Computed properties of Sn2C13Si (P3m1)

This crystal was built from Sn2Ge13Si (P3m1; itself made from Ge by substitution) by replacing Ge by C.

Method
The geometry is from r2SCAN (VASP, 520 eV cutoff) under symmetry constraints. Values from PBEsol (VASP) follow a separate relaxation.

Computing times, on virtual CPUs of a shared Intel Xeon server
Method | k-points | One run
r2SCAN (VASP) | 13×13×2 | not given
r2SCAN (GPAW) | 13×13×2 | 2.6 min on 8 CPUs
PBEsol (VASP) | 13×13×2 | not given
r2SCAN-L (VASP) | 13×13×2 | not given
HSE06 (VASP) | 12×12×2 | not given
One run is the wall time to compute the 16-atom cell from scratch, at fixed geometry with those k-points, plus any analysis of its bands, orbitals and charges, which differs between methods. HSE06 (VASP) takes its exact exchange from every second k-point along each axis.

An atom moved by 1.8 Å as the cell relaxed, so its bonds may not be those that it was built with. The cell's proportions changed by 28% as it relaxed. A machine-learned potential finds that this structure, once disturbed, distorts and gains at least 418 meV per atom. The formation energy's elemental references include diamond-cubic C. The density of states is a broadened average over interpolated bands, and can be 20% or more from the value at the Fermi level itself.

Properties
Property | Method and value
Formation energy (eV/atom) | r2SCAN gives 0.906, PBEsol gives 0.876
Volume per atom (Å³) | r2SCAN gives 9.15, PBEsol gives 8.93
Density of states within 0.4 eV of E_F (states/eV per atom) | r2SCAN gives 0.13, PBEsol gives 0.14

It has no band gap in r2SCAN, and the states at the Fermi level are mainly C p. It has none in HSE06 either.

Stability
At 0 K, the machine-learned potential PET-OMat-S finds no imaginary vibration at the zone centre. In r2SCAN it is unstable against its elements.

Structure
data_Sn2C13Si
_symmetry_space_group_name_H-M 'P3m1'
_symmetry_Int_Tables_number 156
_cell_length_a 2.712
_cell_length_b 2.712
_cell_length_c 22.967
_cell_angle_alpha 90
_cell_angle_beta 90
_cell_angle_gamma 120
loop_
_atom_site_label
_atom_site_fract_x
_atom_site_fract_y
_atom_site_fract_z
Si1 0.3333 0.6667 0.7101
C1 0 0 0.3054
C2 0 0 0.5393
C3 0 0 0.99
C4 0.3333 0.6667 0.0774
C5 0.6667 0.3333 0.3057
C6 0.3333 0.6667 0.0138
C7 0 0 0.7434
C8 0 0 0.81
C9 0 0 0.9236
C10 0 0 0.6034
C11 0.6667 0.3333 0.8329
C12 0.6667 0.3333 0.9008
C13 0.3333 0.6667 0.6269
Sn1 0 0 0.1538
Sn2 0.6667 0.3333 0.4634